Computed properties of Ca3BN2Br3 (R32)

The starting structure is that of Ca3BN2I3 (R32), with I replaced by Br.

VASP relaxed the cell in r2SCAN, with PBE PAW potentials (B, N, Ca_sv, Br), a 520 eV cutoff, Gaussian smearing of 0.02 eV. A copy was also relaxed with PBEsol (VASP) and the machine-learned potential PET-MAD-S 1.6.

Computing times, on virtual CPUs of a shared server
Method | k-points | One run
r2SCAN (VASP) | 3×3×3 | 8.7 min on 16 CPUs
PBEsol (VASP) | 3×3×3 | 7.9 min on 8 CPUs
PET-MAD-S 1.6 | n/a | under 1 s on 1 CPU
One run is the wall time to compute the 36-atom cell from scratch, at fixed geometry with those k-points, plus any analysis of its bands, orbitals and charges, which differs between methods.

The formation energy's elemental references include the Br2 molecule. In r2SCAN, the valence edge lies off the points of symmetry and was only roughly located, which at times puts the hole mass 10% or more off.

data_Ca3BN2Br3
_symmetry_space_group_name_H-M 'R32'
_symmetry_Int_Tables_number 155
_cell_length_a 16.02
_cell_length_b 16.02
_cell_length_c 12.026
_cell_angle_alpha 90
_cell_angle_beta 90
_cell_angle_gamma 120
loop_
_atom_site_label
_atom_site_fract_x
_atom_site_fract_y
_atom_site_fract_z
B1 0 0.765 0
B2 0 0 0
N1 0.2353 0.2387 0.1104
N2 0 0 0.1116
Ca1 0.0831 0.1574 0.1849
Ca2 0 0.732 0.5
Ca3 0 0.5115 0.5
Br1 0.1814 0.088 0.3425
Br2 0 0.5055 0
Br3 0 0.226 0

Ca has 4 Br at 2.99 to 3.20 and 2 N at 2.30 to 2.36 Å.

Property | r2SCAN | PBEsol | PET-MAD-S 1.6
Band gap (eV) | 3.71 | 3.21 | n/a
Formation energy (eV/atom) | −1.932 | −1.738 | −1.931
Volume per atom (Å³) | 24.75 | 24.14 | 24.87
Bulk modulus (GPa) | n/a | n/a | 21
Harmonic-mean electron mass (m_e) | 0.400 | 0.377 | n/a
Harmonic-mean hole mass (m_e) | 3.08 | 2.66 | n/a

In r2SCAN the gap is indirect; the valence edge is mainly N p; the conduction edge is mainly Br s and Ca s.

At 0 K, PET-MAD-S 1.6 finds no imaginary vibration at the zone centre.